Crystal record: Ba4Tl3InBi3As (Cm)

Ba4Tl3InBi3As was derived from BaTlSb (P63mc) by replacing 25% of the Tl by In in an ordered pattern, then replacing Sb by As, then replacing 75% of the As by Bi in an ordered pattern.

The geometry is from PBEsol (420 eV cutoff) under symmetry constraints. Single-point runs followed with the hybrid HSE06. Values from the machine-learned potential MACE-MPA-0+D3(BJ) follow a separate relaxation.

Computing times, on virtual CPUs of a shared AMD EPYC server
Method | k-points | One run
PBEsol | 6×4×6 | 3.4 min on 1 CPU
r2SCAN | 6×4×6 | 88 s on 2 CPUs
HSE06 | 3×2×3 | 73 s on 2 CPUs
MACE-MPA-0+D3(BJ) | n/a | under 1 s on 1 CPU
One run is the wall time to compute the 12-atom cell from scratch, at fixed geometry with those k-points, plus any analysis of its bands, orbitals and charges, which differs between methods.

Spin-orbit coupling is left out of the properties listed below, though the crystal holds Bi and Tl.

The crystal is monoclinic (Cm). Its primitive cell in POSCAR format:
Ba4Tl3InBi3As
1.0
-4.8159 0 0
0 8.3809 -0.0086
2.408 -4.1794 -11.0161
Bi As Ba In Tl
3 1 4 1 3
Direct
0.8348 0.1651 0.6696
0.0841 0.7528 0.1683
0.5884 0.2525 0.1767
0.3359 0.6736 0.6719
0.9985 0.3273 0.9971
0.4941 0.8343 0.9882
0.25 0.9008 0.5001
0.7551 0.4356 0.5102
0.8895 0.8774 0.7789
0.3961 0.4095 0.7921
0.6472 0.6486 0.2943
0.153 0.1491 0.3059

Property | PBEsol | HSE06 | MACE-MPA-0+D3(BJ)
Band gap (eV) | 0.62 | 0.92 | n/a
Formation energy (eV/atom) | −0.631 | n/a | −0.587
Volume per atom (Å³) | 37.07 | n/a | 37.36
Bulk modulus (GPa) | 30 | n/a | 30

In PBEsol the gap is indirect.

At 0 K, PBEsol finds no imaginary vibration at the zone centre. Its PBEsol energy of mixing from Ba4Tl3InAs4 and Ba4Tl3InBi4 in the Cm structure is +9 meV/atom.